Relaxed structures: Zr2Ge2SO

In Zr2Ge2SO, every S atom was replaced by Se or Te. Each began in the structure of Zr2Ge2SO, and the atoms and the lattice relaxed within its symmetry.

Zr2Ge2SO (P4mm), unstable to distortion according to a learned potential, relaxed in PBE:
{"group": "P4mm", "cell": {"a": 3.493, "c": 8.048}, "sites": [["Ge", "2c", 0, 0.5, 0.9935], ["O", "1b", 0.5, 0.5, 0.6453], ["S", "1a", 0, 0, 0.3853], ["Zr", "1a", 0, 0, 0.7104], ["Zr", "1b", 0.5, 0.5, 0.272]]}

Zr2Ge2SeO (P4mm), held on the lattice of Zr2Ge2SO, relaxed in PBE:
{"group": "P4mm", "cell": {"a": 3.485, "c": 8.101}, "sites": [["Ge", "2c", 0, 0.5, 0.9902], ["O", "1b", 0.5, 0.5, 0.6562], ["Se", "1a", 0, 0, 0.3878], ["Zr", "1a", 0, 0, 0.7175], ["Zr", "1b", 0.5, 0.5, 0.258]]}
